Relaxed structures: Sn4C2TeSe

Hydrostatic pressure was applied to Sn4C2TeSe. The atoms and the lattice relaxed at each pressure.

Sn4C2TeSe (P-6m2), relaxed in r2SCAN (our DFT code):
{"group": "P-6m2", "cell": {"a": 3.745, "c": 13.388}, "sites": [["C", "2h", "1/3", "2/3", 0.2568], ["Se", "1b", 0, 0, 0.5], ["Sn", "2g", 0, 0, 0.1624], ["Sn", "2i", "2/3", "1/3", 0.3519], ["Te", "1e", "2/3", "1/3", 0]]}

Sn4C2TeSe (P-6m2), relaxed in PBEsol (our DFT code):
{"group": "P-6m2", "cell": {"a": 3.684, "c": 13.501}, "sites": [["C", "2h", "1/3", "2/3", 0.2575], ["Se", "1b", 0, 0, 0.5], ["Sn", "2g", 0, 0, 0.1648], ["Sn", "2i", "2/3", "1/3", 0.3533], ["Te", "1e", "2/3", "1/3", 0]]}

Sn4C2TeSe (P-6m2), relaxed in PBEsol+D3(BJ) (VASP):
{"group": "P-6m2", "cell": {"a": 3.634, "c": 13.401}, "sites": [["C", "2h", "1/3", "2/3", 0.2583], ["Se", "1b", 0, 0, 0.5], ["Sn", "2g", 0, 0, 0.1642], ["Sn", "2i", "2/3", "1/3", 0.3537], ["Te", "1e", "2/3", "1/3", 0]]}

Sn4C2TeSe (P-6m2), relaxed in r2SCAN+SOC (our DFT code):
{"group": "P-6m2", "cell": {"a": 3.732, "c": 13.491}, "sites": [["C", "2h", "1/3", "2/3", 0.2569], ["Se", "1b", 0, 0, 0.5], ["Sn", "2g", 0, 0, 0.1641], ["Sn", "2i", "2/3", "1/3", 0.3528], ["Te", "1e", "2/3", "1/3", 0]]}

Sn4C2TeSe (P-6m2), relaxed in HSE06 (our DFT code):
{"group": "P-6m2", "cell": {"a": 3.718, "c": 13.349}, "sites": [["C", "2h", "1/3", "2/3", 0.2563], ["Se", "1b", 0, 0, 0.5], ["Sn", "2g", 0, 0, 0.1619], ["Sn", "2i", "2/3", "1/3", 0.3517], ["Te", "1e", "2/3", "1/3", 0]]}

Sn4C2TeSe (P-6m2), relaxed in HISS (our DFT code):
{"group": "P-6m2", "cell": {"a": 3.701, "c": 13.268}, "sites": [["C", "2h", "1/3", "2/3", 0.256], ["Se", "1b", 0, 0, 0.5], ["Sn", "2g", 0, 0, 0.1617], ["Sn", "2i", "2/3", "1/3", 0.3515], ["Te", "1e", "2/3", "1/3", 0]]}

Sn4C2TeSe (P-6m2), relaxed in LDA (CP2K):
{"group": "P-6m2", "cell": {"a": 3.66, "c": 13.408}, "sites": [["C", "2h", "1/3", "2/3", 0.2559], ["Se", "1b", 0, 0, 0.5], ["Sn", "2g", 0, 0, 0.1652], ["Sn", "2i", "2/3", "1/3", 0.3541], ["Te", "1e", "2/3", "1/3", 0]]}

Sn4C2TeSe (P-6m2), at 3 GPa, relaxed in r2SCAN (our DFT code):
{"group": "P-6m2", "cell": {"a": 3.7, "c": 13.262}, "sites": [["C", "2h", "1/3", "2/3", 0.2569], ["Se", "1b", 0, 0, 0.5], ["Sn", "2g", 0, 0, 0.162], ["Sn", "2i", "2/3", "1/3", 0.3521], ["Te", "1e", "2/3", "1/3", 0]]}

Sn4C2TeSe (P-6m2), at 3 GPa, relaxed in PBEsol (our DFT code):
{"group": "P-6m2", "cell": {"a": 3.636, "c": 13.407}, "sites": [["C", "2h", "1/3", "2/3", 0.258], ["Se", "1b", 0, 0, 0.5], ["Sn", "2g", 0, 0, 0.1643], ["Sn", "2i", "2/3", "1/3", 0.3536], ["Te", "1e", "2/3", "1/3", 0]]}

Sn4C2TeSe (P-6m2), at 3 GPa, relaxed in PBEsol+D3(BJ) (VASP):
{"group": "P-6m2", "cell": {"a": 3.587, "c": 13.341}, "sites": [["C", "2h", "1/3", "2/3", 0.2589], ["Se", "1b", 0, 0, 0.5], ["Sn", "2g", 0, 0, 0.1639], ["Sn", "2i", "2/3", "1/3", 0.3541], ["Te", "1e", "2/3", "1/3", 0]]}

Sn4C2TeSe (P-6m2), at 3 GPa, relaxed in r2SCAN+SOC (our DFT code):
{"group": "P-6m2", "cell": {"a": 3.686, "c": 13.365}, "sites": [["C", "2h", "1/3", "2/3", 0.2573], ["Se", "1b", 0, 0, 0.5], ["Sn", "2g", 0, 0, 0.1634], ["Sn", "2i", "2/3", "1/3", 0.3529], ["Te", "1e", "2/3", "1/3", 0]]}

Sn4C2TeSe (P-6m2), at 3 GPa, relaxed in HSE06 (our DFT code):
{"group": "P-6m2", "cell": {"a": 3.675, "c": 13.234}, "sites": [["C", "2h", "1/3", "2/3", 0.2567], ["Se", "1b", 0, 0, 0.5], ["Sn", "2g", 0, 0, 0.1617], ["Sn", "2i", "2/3", "1/3", 0.3519], ["Te", "1e", "2/3", "1/3", 0]]}

Sn4C2TeSe (P-6m2), at 3 GPa, relaxed in HISS (our DFT code):
{"group": "P-6m2", "cell": {"a": 3.66, "c": 13.16}, "sites": [["C", "2h", "1/3", "2/3", 0.2564], ["Se", "1b", 0, 0, 0.5], ["Sn", "2g", 0, 0, 0.1615], ["Sn", "2i", "2/3", "1/3", 0.3517], ["Te", "1e", "2/3", "1/3", 0]]}

Sn4C2TeSe (P-6m2), at 3 GPa, relaxed in LDA (CP2K):
{"group": "P-6m2", "cell": {"a": 3.616, "c": 13.296}, "sites": [["C", "2h", "1/3", "2/3", 0.257], ["Se", "1b", 0, 0, 0.5], ["Sn", "2g", 0, 0, 0.1645], ["Sn", "2i", "2/3", "1/3", 0.3542], ["Te", "1e", "2/3", "1/3", 0]]}

Sn4C2TeSe (P-6m2), at 6 GPa, relaxed in r2SCAN (our DFT code):
{"group": "P-6m2", "cell": {"a": 3.659, "c": 13.172}, "sites": [["C", "2h", "1/3", "2/3", 0.257], ["Se", "1b", 0, 0, 0.5], ["Sn", "2g", 0, 0, 0.1618], ["Sn", "2i", "2/3", "1/3", 0.3524], ["Te", "1e", "2/3", "1/3", 0]]}

Sn4C2TeSe (P-6m2), at 6 GPa, relaxed in PBEsol (our DFT code):
{"group": "P-6m2", "cell": {"a": 3.592, "c": 13.338}, "sites": [["C", "2h", "1/3", "2/3", 0.2586], ["Se", "1b", 0, 0, 0.5], ["Sn", "2g", 0, 0, 0.1639], ["Sn", "2i", "2/3", "1/3", 0.3539], ["Te", "1e", "2/3", "1/3", 0]]}

Sn4C2TeSe (P-6m2), at 6 GPa, relaxed in PBEsol+D3(BJ) (VASP):
{"group": "P-6m2", "cell": {"a": 3.548, "c": 13.287}, "sites": [["C", "2h", "1/3", "2/3", 0.2596], ["Se", "1b", 0, 0, 0.5], ["Sn", "2g", 0, 0, 0.1637], ["Sn", "2i", "2/3", "1/3", 0.3544], ["Te", "1e", "2/3", "1/3", 0]]}

Sn4C2TeSe (P-6m2), at 6 GPa, relaxed in r2SCAN+SOC (our DFT code):
{"group": "P-6m2", "cell": {"a": 3.643, "c": 13.279}, "sites": [["C", "2h", "1/3", "2/3", 0.2576], ["Se", "1b", 0, 0, 0.5], ["Sn", "2g", 0, 0, 0.1631], ["Sn", "2i", "2/3", "1/3", 0.3532], ["Te", "1e", "2/3", "1/3", 0]]}

Sn4C2TeSe (P-6m2), at 6 GPa, relaxed in HSE06 (our DFT code):
{"group": "P-6m2", "cell": {"a": 3.637, "c": 13.141}, "sites": [["C", "2h", "1/3", "2/3", 0.257], ["Se", "1b", 0, 0, 0.5], ["Sn", "2g", 0, 0, 0.1614], ["Sn", "2i", "2/3", "1/3", 0.3521], ["Te", "1e", "2/3", "1/3", 0]]}

Sn4C2TeSe (P-6m2), at 6 GPa, relaxed in HISS (our DFT code):
{"group": "P-6m2", "cell": {"a": 3.624, "c": 13.07}, "sites": [["C", "2h", "1/3", "2/3", 0.2567], ["Se", "1b", 0, 0, 0.5], ["Sn", "2g", 0, 0, 0.1612], ["Sn", "2i", "2/3", "1/3", 0.352], ["Te", "1e", "2/3", "1/3", 0]]}

Sn4C2TeSe (P-6m2), at 6 GPa, relaxed in LDA (CP2K):
{"group": "P-6m2", "cell": {"a": 3.577, "c": 13.212}, "sites": [["C", "2h", "1/3", "2/3", 0.2578], ["Se", "1b", 0, 0, 0.5], ["Sn", "2g", 0, 0, 0.1641], ["Sn", "2i", "2/3", "1/3", 0.3544], ["Te", "1e", "2/3", "1/3", 0]]}

Sn4C2TeSe (P-6m2), at 9 GPa, relaxed in r2SCAN (our DFT code):
{"group": "P-6m2", "cell": {"a": 3.622, "c": 13.095}, "sites": [["C", "2h", "1/3", "2/3", 0.2572], ["Se", "1b", 0, 0, 0.5], ["Sn", "2g", 0, 0, 0.1616], ["Sn", "2i", "2/3", "1/3", 0.3526], ["Te", "1e", "2/3", "1/3", 0]]}

Sn4C2TeSe (P-6m2), at 9 GPa, relaxed in PBEsol (our DFT code):
{"group": "P-6m2", "cell": {"a": 3.533, "c": 13.421}, "sites": [["C", "2h", "1/3", "2/3", 0.2622], ["Se", "1b", 0, 0, 0.5], ["Sn", "2g", 0, 0, 0.1653], ["Sn", "2i", "2/3", "1/3", 0.3552], ["Te", "1e", "2/3", "1/3", 0]]}

Sn4C2TeSe (P-6m2), at 9 GPa, relaxed in PBEsol+D3(BJ) (VASP) (doubtful: it relaxed to a cell whose proportions differ from the given one's by over 8%):
{"group": "P-6m2", "cell": {"a": 3.424, "c": 13.828}, "sites": [["C", "2h", "1/3", "2/3", 0.2725], ["Se", "1b", 0, 0, 0.5], ["Sn", "2g", 0, 0, 0.1703], ["Sn", "2i", "2/3", "1/3", 0.3587], ["Te", "1e", "2/3", "1/3", 0]]}

Sn4C2TeSe (P-6m2), at 9 GPa, relaxed in r2SCAN+SOC (our DFT code):
{"group": "P-6m2", "cell": {"a": 3.602, "c": 13.23}, "sites": [["C", "2h", "1/3", "2/3", 0.2581], ["Se", "1b", 0, 0, 0.5], ["Sn", "2g", 0, 0, 0.163], ["Sn", "2i", "2/3", "1/3", 0.3536], ["Te", "1e", "2/3", "1/3", 0]]}

Sn4C2TeSe (P-6m2), at 9 GPa, relaxed in HSE06 (our DFT code):
{"group": "P-6m2", "cell": {"a": 3.603, "c": 13.057}, "sites": [["C", "2h", "1/3", "2/3", 0.2572], ["Se", "1b", 0, 0, 0.5], ["Sn", "2g", 0, 0, 0.1612], ["Sn", "2i", "2/3", "1/3", 0.3523], ["Te", "1e", "2/3", "1/3", 0]]}

Sn4C2TeSe (P-6m2), at 9 GPa, relaxed in HISS (our DFT code):
{"group": "P-6m2", "cell": {"a": 3.592, "c": 12.989}, "sites": [["C", "2h", "1/3", "2/3", 0.257], ["Se", "1b", 0, 0, 0.5], ["Sn", "2g", 0, 0, 0.1611], ["Sn", "2i", "2/3", "1/3", 0.3522], ["Te", "1e", "2/3", "1/3", 0]]}

Sn4C2TeSe (P-6m2), at 9 GPa, relaxed in LDA (CP2K):
{"group": "P-6m2", "cell": {"a": 3.54, "c": 13.148}, "sites": [["C", "2h", "1/3", "2/3", 0.2589], ["Se", "1b", 0, 0, 0.5], ["Sn", "2g", 0, 0, 0.1638], ["Sn", "2i", "2/3", "1/3", 0.3546], ["Te", "1e", "2/3", "1/3", 0]]}
